Relaxed structures: Ba2VNbO6

A uniaxial stress strained Ba2VNbO6 along [001]. Positive strain is tensile. The atoms and the rest of the lattice relaxed, so that the only stress is the imposed one.

Ba2VNbO6 (P4/mmm), -1.5% uniaxial strain along [001], spin-polarized, relaxed in PBEsol (VASP):
{"group": "P4/mmm", "cell": {"a": 4.032, "c": 7.907}, "sites": [["Ba", "2g", 0, 0, 0.2365], ["Nb", "1d", 0.5, 0.5, 0.5], ["O", "2e", 0, 0.5, 0.5], ["O", "2f", 0, 0.5, 0], ["O", "2h", 0.5, 0.5, 0.2505], ["V", "1c", 0.5, 0.5, 0]]}

Ba2VNbO6 (P4/mmm), -0.75% uniaxial strain along [001], spin-polarized, relaxed in PBEsol (VASP):
{"group": "P4/mmm", "cell": {"a": 4.025, "c": 7.967}, "sites": [["Ba", "2g", 0, 0, 0.2361], ["Nb", "1d", 0.5, 0.5, 0.5], ["O", "2e", 0, 0.5, 0.5], ["O", "2f", 0, 0.5, 0], ["O", "2h", 0.5, 0.5, 0.2512], ["V", "1c", 0.5, 0.5, 0]]}

Ba2VNbO6 (P4/mmm), +0.75% uniaxial strain along [001], spin-polarized, relaxed in PBEsol (VASP):
{"group": "P4/mmm", "cell": {"a": 4.012, "c": 8.088}, "sites": [["Ba", "2g", 0, 0, 0.2354], ["Nb", "1d", 0.5, 0.5, 0.5], ["O", "2e", 0, 0.5, 0.5], ["O", "2f", 0, 0.5, 0], ["O", "2h", 0.5, 0.5, 0.2528], ["V", "1c", 0.5, 0.5, 0]]}

Ba2VNbO6 (P4/mmm), +1.5% uniaxial strain along [001], spin-polarized, relaxed in PBEsol (VASP):
{"group": "P4/mmm", "cell": {"a": 4.005, "c": 8.148}, "sites": [["Ba", "2g", 0, 0, 0.2351], ["Nb", "1d", 0.5, 0.5, 0.5], ["O", "2e", 0, 0.5, 0.5], ["O", "2f", 0, 0.5, 0], ["O", "2h", 0.5, 0.5, 0.2537], ["V", "1c", 0.5, 0.5, 0]]}

Ba2VNbO6 (P4/mmm), +1.5% uniaxial strain along [001], other dimensions held, spin-polarized, relaxed in PBEsol (VASP):
{"group": "P4/mmm", "cell": {"a": 4.018, "c": 8.148}, "sites": [["Ba", "2g", 0, 0, 0.235], ["Nb", "1d", 0.5, 0.5, 0.5], ["O", "2e", 0, 0.5, 0.5], ["O", "2f", 0, 0.5, 0], ["O", "2h", 0.5, 0.5, 0.2539], ["V", "1c", 0.5, 0.5, 0]]}
